Relaxed structures: Mn4AlC2As

Films of Mn4AlC2As with (11-20) faces were cut to different thicknesses. Each has the bulk's composition, and bare surfaces. Indices refer to the conventional cell of the ordered crystal (P-6m2). The in-plane lattice was held at the bulk's, and all atoms relaxed.

Mn4AlC2As (P-6m2), spin-polarized, relaxed in PBEsol:
{"group": "P-6m2", "cell": {"a": 2.908, "c": 11.706}, "sites": [["Al", "1a", 0, 0, 0], ["As", "1d", "1/3", "2/3", 0.5], ["C", "2i", "2/3", "1/3", 0.2555], ["Mn", "2g", 0, 0, 0.3449], ["Mn", "2h", "1/3", "2/3", 0.1727]]}

Mn4AlC2As (P-6m2), spin-polarized, relaxed in r2SCAN (doubtful):
{"group": "P-6m2", "cell": {"a": 2.962, "c": 11.986}, "sites": [["Al", "1a", 0, 0, 0], ["As", "1d", "1/3", "2/3", 0.5], ["C", "2i", "2/3", "1/3", 0.2568], ["Mn", "2g", 0, 0, 0.3459], ["Mn", "2h", "1/3", "2/3", 0.1726]]}

The (11-20) surface of Mn4AlC2As (P-6m2), 4.4 Å film, spin-polarized, relaxed in PBEsol:
24
Lattice="11.7048 0 0 0 5.0366 0 0 0 15.9082" pbc="T T F"
As 5.852 1.042 6.091
C 3.037 4.203 6.528
C 8.668 4.203 6.528
Al 0 2.332 6.591
Mn 4.02 2.622 6.58
Mn 7.685 2.622 6.58
Mn 2.062 0.712 6.664
Mn 9.643 0.712 6.664
Mn 4.249 0.112 7.954
Mn 7.456 0.112 7.954
C 3.067 1.704 7.954
C 8.638 1.704 7.954
As 5.852 3.314 7.954
Mn 2.053 3.359 7.954
Mn 9.651 3.359 7.954
Al 0 4.839 7.954
Mn 2.062 0.712 9.244
Mn 9.643 0.712 9.244
Al 0 2.332 9.317
Mn 4.02 2.622 9.328
Mn 7.685 2.622 9.328
C 3.037 4.203 9.38
C 8.668 4.203 9.38
As 5.852 1.042 9.817

The (11-20) surface of Mn4AlC2As (P-6m2), 4.4 Å film, spin-polarized, relaxed in r2SCAN:
24
Lattice="11.9749 0 0 0 5.1306 0 0 0 15.9082" pbc="T T F"
As 5.987 1.128 5.947
Mn 4.137 2.651 6.544
Mn 7.838 2.651 6.544
C 3.143 4.281 6.537
C 8.831 4.281 6.537
Mn 2.051 0.685 6.63
Mn 9.924 0.685 6.63
Al 0 2.374 6.622
Mn 4.366 0.18 7.954
Mn 7.609 0.18 7.954
C 3.105 1.728 7.954
C 8.87 1.728 7.954
Mn 2.185 3.445 7.954
As 5.987 3.443 7.954
Mn 9.79 3.445 7.954
Al 0 4.815 7.954
Mn 2.051 0.685 9.279
Mn 9.924 0.685 9.279
Al 0 2.374 9.286
Mn 4.137 2.651 9.364
Mn 7.838 2.651 9.364
C 3.143 4.281 9.371
C 8.831 4.281 9.371
As 5.987 1.128 9.961

The (11-20) surface of Mn4AlC2As (P-6m2), 5.8 Å film, spin-polarized, relaxed in PBEsol:
32
Lattice="11.7048 0 0 0 5.0366 0 0 0 17.3623" pbc="T T F"
As 5.852 1.052 6.083
C 3.004 4.191 6.529
C 8.701 4.191 6.529
Mn 4.026 2.621 6.615
Mn 7.679 2.621 6.615
Mn 2.016 0.708 6.724
Mn 9.689 0.708 6.724
Al 0 2.359 6.678
Mn 4.132 0.062 7.883
Mn 7.573 0.062 7.883
As 5.852 3.377 7.865
Al 0 4.869 7.93
C 3.068 1.706 7.963
C 8.637 1.706 7.963
Mn 2.06 3.35 7.96
Mn 9.644 3.35 7.96
Mn 2.06 0.832 9.403
Mn 9.644 0.832 9.403
Al 0 2.351 9.432
C 3.068 4.224 9.399
C 8.637 4.224 9.399
As 5.852 0.858 9.498
Mn 4.132 2.581 9.479
Mn 7.573 2.581 9.479
Mn 2.016 3.226 10.639
Mn 9.689 3.226 10.639
Mn 4.026 0.103 10.747
Mn 7.679 0.103 10.747
Al 0 4.878 10.685
C 3.004 1.673 10.834
C 8.701 1.673 10.834
As 5.852 3.57 11.279

The (11-20) surface of Mn4AlC2As (P-6m2), 5.8 Å film, spin-polarized, relaxed in r2SCAN (doubtful):
32
Lattice="11.9749 0 0 0 5.1306 0 0 0 17.3623" pbc="T T F"
As 5.987 1.143 5.941
Mn 4.075 2.627 6.464
Mn 7.9 2.627 6.464
C 3.065 4.266 6.504
C 8.91 4.266 6.504
Mn 2.033 0.744 6.587
Mn 9.942 0.744 6.587
Al 0 2.389 6.778
As 5.987 3.427 7.722
Mn 4.276 0.078 7.828
Mn 7.699 0.078 7.828
C 3.152 1.737 7.933
C 8.823 1.737 7.933
Al 0 4.938 7.863
Mn 2.128 3.412 7.97
Mn 9.847 3.412 7.97
Mn 2.128 0.847 9.392
Mn 9.847 0.847 9.392
C 3.152 4.302 9.429
C 8.823 4.302 9.429
Al 0 2.373 9.499
Mn 4.276 2.643 9.534
Mn 7.699 2.643 9.534
As 5.987 0.861 9.64
Al 0 4.955 10.584
Mn 2.033 3.309 10.775
Mn 9.942 3.309 10.775
Mn 4.075 0.062 10.898
Mn 7.9 0.062 10.898
C 3.065 1.7 10.858
C 8.91 1.7 10.858
As 5.987 3.709 11.422

The (11-20) surface of Mn4AlC2As (P-6m2), 7.3 Å film, spin-polarized, relaxed in PBEsol:
40
Lattice="11.7048 0 0 0 5.0366 0 0 0 18.8164" pbc="T T F"
As 5.852 1.07 6.071
C 2.967 4.188 6.519
C 8.738 4.188 6.519
Mn 3.972 2.608 6.577
Mn 7.733 2.608 6.577
Mn 1.994 0.699 6.728
Mn 9.711 0.699 6.728
Al 0 2.386 6.707
As 5.852 3.37 7.776
Mn 4.118 0.041 7.893
Mn 7.587 0.041 7.893
C 3.049 1.693 7.961
C 8.656 1.693 7.961
Mn 2.074 3.362 8.001
Mn 9.631 3.362 8.001
Al 0 4.894 7.992
Mn 2.059 0.844 9.408
As 5.852 0.849 9.408
Mn 9.646 0.844 9.408
Al 0 2.462 9.408
Mn 4.102 2.537 9.408
Mn 7.603 2.537 9.408
C 3.08 4.228 9.408
C 8.625 4.228 9.408
Mn 2.074 3.362 10.816
Mn 9.631 3.362 10.816
Al 0 4.894 10.825
Mn 4.118 0.041 10.923
Mn 7.587 0.041 10.923
C 3.049 1.693 10.856
C 8.656 1.693 10.856
As 5.852 3.37 11.041
Mn 1.994 0.699 12.089
Mn 9.711 0.699 12.089
Al 0 2.386 12.109
Mn 3.972 2.608 12.239
Mn 7.733 2.608 12.239
C 2.967 4.188 12.298
C 8.738 4.188 12.298
As 5.852 1.07 12.746

The (11-20) surface of Mn4AlC2As (P-6m2), 7.3 Å film, spin-polarized, relaxed in r2SCAN (doubtful):
40
Lattice="11.9749 0 0 0 5.1306 0 0 0 18.8164" pbc="T T F"
As 5.987 1.195 5.873
Mn 4.02 2.623 6.413
Mn 7.955 2.623 6.413
C 3.026 4.272 6.474
C 8.949 4.272 6.474
Mn 1.988 0.73 6.637
Mn 9.987 0.73 6.637
Al 0 2.432 6.74
As 5.987 3.394 7.663
Mn 4.274 0.049 7.774
Mn 7.701 0.049 7.774
C 3.132 1.722 7.922
C 8.843 1.722 7.922
Mn 2.11 3.42 7.96
Mn 9.865 3.42 7.96
Al 0 4.974 7.998
Mn 2.165 0.826 9.408
Mn 9.81 0.826 9.408
As 5.987 0.882 9.408
Al 0 2.478 9.408
Mn 4.211 2.601 9.408
Mn 7.764 2.601 9.408
C 3.19 4.298 9.408
C 8.785 4.298 9.408
Al 0 4.974 10.818
C 3.132 1.722 10.895
C 8.843 1.722 10.895
Mn 2.11 3.42 10.856
Mn 9.865 3.42 10.856
Mn 4.274 0.049 11.042
Mn 7.701 0.049 11.042
As 5.987 3.394 11.153
Al 0 2.432 12.076
Mn 1.988 0.73 12.179
Mn 9.987 0.73 12.179
C 3.026 4.272 12.342
C 8.949 4.272 12.342
Mn 4.02 2.623 12.403
Mn 7.955 2.623 12.403
As 5.987 1.195 12.944
